Computed properties of MgZn2Al2O6 (R3m)

This crystal was derived from MgZn2In2O6 (R3m; itself made from Zn3In2O6 by substitution) by replacing In by Al.

Method
The geometry is from r2SCAN (our DFT code, 500 eV cutoff) under symmetry constraints. Single-point runs followed with the hybrid HSE06 (our DFT code) and PBEsol+U (VASP; U = 7.5 eV on Zn d). Values from PBEsol (our DFT code) follow a separate relaxation.

Computing times, on virtual CPUs of a shared AMD EPYC server
Method | k-points | One run
r2SCAN (our DFT code) | 8×8×8 | 65 s on 1 CPU
PBEsol (our DFT code) | 8×8×8 | 38 s on 1 CPU
PBEsol+U (VASP) | 8×8×8 | not given
r2SCAN+D3(BJ) (our DFT code) | 8×8×8 | 37 s on 1 CPU
TASK (VASP) | 8×8×8 | not given
HISS (our DFT code) | 5×5×5 | 51 s on 2 CPUs
HSE06 (our DFT code) | 5×5×5 | 34 s on 2 CPUs
One run is the wall time to compute the 11-atom cell from scratch, at fixed geometry with those k-points, plus any analysis of its bands, orbitals and charges, which differs between methods.

Properties
Band gap (eV): r2SCAN gives 2.85, HSE06 gives 4.06, PBEsol gives 2.18, PBEsol+U gives 2.75
Formation energy (eV/atom): r2SCAN gives −2.538, PBEsol gives −2.348
Volume per atom (Å³): r2SCAN gives 10.44, PBEsol gives 10.49
Mean static permittivity: r2SCAN gives 9.7, PBEsol gives 10.1
Bulk modulus (GPa): PBEsol gives 171
Harmonic-mean electron mass (m_e): r2SCAN gives 0.330, PBEsol gives 0.299, PBEsol+U gives 0.310

In r2SCAN the gap is direct; the valence edge is mainly O p and Zn d; the conduction edge is mainly O s and Zn s.

Stability
At 0 K, r2SCAN finds no imaginary vibration at the zone centre.

Structure
Trigonal, R3m (No. 160, hexagonal axes), with a = 3.109 Å, c = 41.168 Å
O 3a (0, 0, 0.9105), 3a (0, 0, 0.0850), 3a (0, 0, 0.1974), 3a (0, 0, 0.8175), 3a (0, 0, 0.3097), 3a (0, 0, 0.6876)
Mg 3a (0, 0, 0.7354)
Zn 3a (0, 0, 0.2619), 3a (0, 0, 0.1327)
Al 3a (0, 0, 0.9984), 3a (0, 0, 0.8640)

Mg has 4 O at 1.92 to 1.97 Å; Zn has 4 O at 1.94 to 1.97 Å.